Computed properties of Sc4SbTe3S (Cm)

Sc4SbTe3S was built from Sc4SbTe4 (C2/m) by replacing 25% of the Te by S in an ordered pattern.

The DFT code relaxed the cell in r2SCAN, with the DFT code's soft PAW datasets, plane waves to 500 eV, Gaussian smearing of 0.1 eV. A copy was also relaxed with the hybrid HSE06 and PBEsol.

Computing times, on virtual CPUs of a shared AMD EPYC server
Method | k-points | One run
r2SCAN | 9×9×9 | 3.3 min on 2 CPUs
PBEsol | 9×9×9 | 2 min on 2 CPUs
HSE06 | 9×9×9 | 2 min on 16 CPUs
One run is the wall time to compute the 9-atom cell from scratch, at fixed geometry with those k-points, plus any analysis of its bands, orbitals and charges, which differs between methods.

The formation energy's elemental references include the S8 molecule. HSE06 tends to make a metal's bands too wide and its moments too large, so a GGA is often nearer to measurement. The density of states is a broadened average over interpolated bands, and can be 20% or more from the value at the Fermi level itself.

data_Sc4SbTe3S
_symmetry_space_group_name_H-M 'Cm'
_symmetry_Int_Tables_number 8
_cell_length_a 13.499
_cell_length_b 4.004
_cell_length_c 9.94
_cell_angle_alpha 90
_cell_angle_beta 118.9
_cell_angle_gamma 90
loop_
_atom_site_label
_atom_site_fract_x
_atom_site_fract_y
_atom_site_fract_z
Sc1 0.8045 0 0.6924
Sc2 0.2098 0 0.2921
Sc3 0.6022 0 0.9152
Sc4 0.3896 0 0.1141
Sb1 0.994 0 0.0071
S1 0.7874 0 0.1846
Te1 0.199 0 0.7999
Te2 0.6043 0 0.3985
Te3 0.4093 0 0.5961

Formation energy (eV/atom): r2SCAN gives −1.505, HSE06 gives −1.486, PBEsol gives −1.326
Volume per atom (Å³): r2SCAN gives 26.14, HSE06 gives 25.85, PBEsol gives 24.85
Density of states within 0.4 eV of E_F (states/eV per atom): r2SCAN gives 0.33, HSE06 gives 0.25, PBEsol gives 0.32

It has no band gap in r2SCAN, and the states at the Fermi level are mainly Sc d. It has none in HSE06 either.

At 0 K, the machine-learned potential PET-OMat-S finds no imaginary vibration in a supercell of 72 atoms. Its r2SCAN energy of mixing from Sc4SbTe4 and Sc4SbS4 in the C2/m structure is +21 meV/atom.